Relaxed structures: ZrGe2N4

In ZrGe2N4, one Ge atom in 8 (3-fold site) was replaced by Al, Fe or In. All runs used one cell of 28 atoms, in which the atoms and the lattice relaxed.

Al substituting for Ge (3-fold site) in ZrGe2N4 (R3m), 1 in 8, spin-polarized, relaxed in r2SCAN (VASP):
28
Lattice="-3.0226 5.2353 0 3.0226 5.2353 0 0 -3.4902 -10.0282" pbc="T T T"
N -1.62 2.555 -9.555
N 1.62 2.555 -9.555
N 0 5.361 -9.555
N 0 0 -9.535
Zr 0 3.49 -8.783
Zr 0 6.98 -8.134
Ge 0 0 -7.484
N 0 -1.771 -6.834
N -1.534 0.886 -6.834
N 1.534 0.886 -6.834
N 0 3.49 -6.65
Ge -1.492 2.629 -5.623
Ge 1.492 2.629 -5.623
Ge 0 5.214 -5.623
N 0 6.98 -4.61
N 0 1.871 -4.536
N -1.403 4.3 -4.536
N 1.403 4.3 -4.536
Zr 0 0 -3.759
Zr 0 3.49 -3.072
Al 0 6.98 -2.392
N -1.47 2.641 -1.76
N 1.47 2.641 -1.76
N 0 5.188 -1.76
N 0 0 -1.643
Ge 0 1.734 -0.637
Ge -1.521 4.368 -0.637
Ge 1.521 4.368 -0.637

Al substituting for Ge (3-fold site) in ZrGe2N4 (R3m), 1 in 8, spin-polarized, relaxed in PBEsol (Quantum ESPRESSO):
28
Lattice="-3.0179 5.2272 0 3.0179 5.2272 0 0 -3.4848 -10.0045" pbc="T T T"
N 0 0 -9.514
N -1.613 2.553 -9.525
N 1.613 2.553 -9.525
N 0 5.348 -9.525
Zr 0 3.485 -8.758
Zr 0 6.97 -8.117
Ge 0 0 -7.472
N 0 -1.771 -6.822
N -1.533 0.885 -6.822
N 1.533 0.885 -6.822
N 0 3.485 -6.633
Ge -1.492 2.623 -5.613
Ge 1.492 2.623 -5.613
Ge 0 5.208 -5.613
N 0 6.97 -4.6
N 0 1.863 -4.519
N -1.405 4.296 -4.519
N 1.405 4.296 -4.519
Zr 0 0 -3.743
Zr 0 3.485 -3.067
Al 0 6.97 -2.401
N -1.465 2.639 -1.76
N 1.465 2.639 -1.76
N 0 5.177 -1.76
N 0 0 -1.635
Ge 0 1.735 -0.636
Ge -1.516 4.36 -0.636
Ge 1.516 4.36 -0.636

Fe substituting for Ge (3-fold site) in ZrGe2N4 (R3m), 1 in 8, spin-polarized, relaxed in r2SCAN (VASP):
28
Lattice="-3.0072 5.2086 0 3.0072 5.2086 0 0 -3.4724 -10.2054" pbc="T T T"
N 0 0 -9.732
N -1.607 2.545 -9.718
N 1.607 2.545 -9.718
N 0 5.328 -9.718
Zr 0 3.472 -8.916
Zr 0 6.945 -8.244
Ge 0 0 -7.588
N 0 -1.755 -6.978
N -1.52 0.878 -6.978
N 1.52 0.878 -6.978
N 0 3.472 -6.751
Ge -1.486 2.615 -5.742
Ge 1.486 2.615 -5.742
Ge 0 5.188 -5.742
N 0 6.945 -4.798
N 0 1.854 -4.616
N -1.402 4.282 -4.616
N 1.402 4.282 -4.616
Zr 0 0 -3.791
Zr 0 3.472 -3.196
Fe 0 6.945 -2.418
N -1.467 2.625 -1.798
N 1.467 2.625 -1.798
N 0 5.167 -1.798
N 0 0 -1.647
Ge 0 1.707 -0.596
Ge -1.529 4.355 -0.596
Ge 1.529 4.355 -0.596

Fe substituting for Ge (3-fold site) in ZrGe2N4 (R3m), 1 in 8, spin-polarized, relaxed in PBEsol (Quantum ESPRESSO):
28
Lattice="-2.9992 5.1947 0 2.9992 5.1947 0 0 -3.4631 -10.1826" pbc="T T T"
N 0 0 -9.731
N -1.598 2.54 -9.692
N 1.598 2.54 -9.692
N 0 5.309 -9.692
Zr 0 3.463 -8.887
Zr 0 6.926 -8.219
Ge 0 0 -7.568
N 0 -1.752 -6.968
N -1.518 0.876 -6.968
N 1.518 0.876 -6.968
N 0 3.463 -6.734
Ge -1.482 2.608 -5.722
Ge 1.482 2.608 -5.722
Ge 0 5.174 -5.722
N 0 6.926 -4.78
N 0 1.846 -4.596
N -1.4 4.272 -4.596
N 1.4 4.272 -4.596
Zr 0 0 -3.772
Zr 0 3.463 -3.177
Fe 0 6.926 -2.421
N -1.488 2.604 -1.819
N 1.488 2.604 -1.819
N 0 5.181 -1.819
N 0 0 -1.641
Ge 0 1.7 -0.594
Ge -1.527 4.344 -0.594
Ge 1.527 4.344 -0.594

In substituting for Ge (3-fold site) in ZrGe2N4 (R3m), 1 in 8, spin-polarized, relaxed in r2SCAN (VASP):
28
Lattice="-3.0466 5.2769 0 3.0466 5.2769 0 0 -3.518 -10.1207" pbc="T T T"
N -1.636 2.574 -9.628
N 1.636 2.574 -9.628
N 0 5.407 -9.628
N 0 0 -9.541
Zr 0 3.518 -8.889
Zr 0 7.036 -8.214
Ge 0 0 -7.562
N 0 -1.782 -6.908
N -1.543 0.891 -6.908
N 1.543 0.891 -6.908
N 0 3.518 -6.726
Ge -1.499 2.653 -5.724
Ge 1.499 2.653 -5.724
Ge 0 5.249 -5.724
N 0 7.036 -4.792
N 0 1.881 -4.582
N -1.418 4.337 -4.582
N 1.418 4.337 -4.582
Zr 0 0 -3.798
Zr 0 3.518 -3.139
In 0 7.036 -2.526
N 0 0 -1.657
N -1.375 2.724 -1.678
N 1.375 2.724 -1.678
N 0 5.105 -1.678
Ge 0 1.758 -0.606
Ge -1.524 4.398 -0.606
Ge 1.524 4.398 -0.606

In substituting for Ge (3-fold site) in ZrGe2N4 (R3m), 1 in 8, spin-polarized, relaxed in PBEsol (Quantum ESPRESSO):
28
Lattice="-3.0409 5.2671 0 3.0409 5.2671 0 0 -3.5114 -10.0916" pbc="T T T"
N -1.627 2.572 -9.591
N 1.627 2.572 -9.591
N 0 5.391 -9.591
N 0 0 -9.524
Zr 0 3.511 -8.855
Zr 0 7.023 -8.198
Ge 0 0 -7.545
N 0 -1.782 -6.893
N -1.543 0.891 -6.893
N 1.543 0.891 -6.893
N 0 3.511 -6.704
Ge -1.498 2.646 -5.708
Ge 1.498 2.646 -5.708
Ge 0 5.242 -5.708
N 0 7.023 -4.775
N 0 1.87 -4.562
N -1.421 4.332 -4.562
N 1.421 4.332 -4.562
Zr 0 0 -3.774
Zr 0 3.511 -3.133
In 0 7.023 -2.521
N -1.374 2.718 -1.683
N 1.374 2.718 -1.683
N 0 5.098 -1.683
N 0 0 -1.644
Ge 0 1.759 -0.605
Ge -1.518 4.388 -0.605
Ge 1.518 4.388 -0.605
